Computed properties of Hg2SeS (P21/m)

This crystal was built from HgO (Pnma) by replacing O by S, then replacing 50% of the S by Se in an ordered pattern.

We optimised the atoms and lattice with plane-wave r2SCAN+D3(BJ) in VASP, keeping the symmetry. We then ran the hybrid HSE06+D3(BJ) (VASP) on the result. For comparison we relaxed it with rev-vdW-DF2 (VASP).

Computing times, on virtual CPUs of a shared Intel Xeon server
Method | k-points | One run
r2SCAN+D3(BJ) (VASP) | 4×4×6 | not given
r2SCAN+D3(BJ) (GPAW) | 4×4×6 | 3.9 min on 8 CPUs
rev-vdW-DF2 (VASP) | 4×4×6 | not given
mBJ (VASP) | 4×4×6 | not given
mTASK (VASP) | 4×4×6 | not given
DSH (VASP) | 2×3×4 | not given
HSE06+D3(BJ) (VASP) | 3×3×4 | not given
One run is the wall time to compute the 8-atom cell from scratch, at fixed geometry with those k-points, plus any analysis of its bands, orbitals and charges, which differs between methods. One run of DSH (VASP) leaves out the run for its permittivity. Semilocal runs correct the energies, forces and stresses of HSE06+D3(BJ) (VASP) for a coarse k-mesh, and a single run's time leaves them out.

Spin-orbit coupling is left out of the properties listed below, though the crystal holds Hg. The formation energy's elemental references include the S8 molecule. The HSE06+D3(BJ) k-mesh is coarse, which can put its gap about 0.05 eV off.

The crystal is monoclinic (P21/m). Its primitive cell in extended XYZ format, in Å:
8
Lattice="7.3557 0 -0.0034 0 6.5047 0 -0.0018 0 4.3622" pbc="T T T"
Se 6.266 4.879 0.528
Se 1.088 1.626 3.83
S 4.755 1.626 2.675
S 2.599 4.879 1.683
Hg 4.422 4.879 3.22
Hg 2.932 1.626 1.139
Hg 6.521 1.626 1.066
Hg 0.833 4.879 3.293

Band gap (eV): r2SCAN+D3(BJ) gives 1.41, HSE06+D3(BJ) gives 2.06, rev-vdW-DF2 gives 0.89
Formation energy (eV/atom): r2SCAN+D3(BJ) gives −0.220, rev-vdW-DF2 gives −0.135
Volume per atom (Å³): r2SCAN+D3(BJ) gives 26.09, rev-vdW-DF2 gives 26.05
Bulk modulus (GPa): r2SCAN+D3(BJ) gives 23, rev-vdW-DF2 gives 21

In r2SCAN+D3(BJ) the gap is indirect; the valence edge is mainly Se p and S p. In GPAW, r2SCAN+D3(BJ) gives a formation energy of −0.264 eV/atom. Local-orbital PBEsol+D3 in the program SIESTA has no result, as it relaxes the crystal to another structure.

A sample of this composition has been made, with a cell that fits F-43m (Voronin et al., 2001).

At 0 K, rev-vdW-DF2 finds a vibration that is very soft or unstable.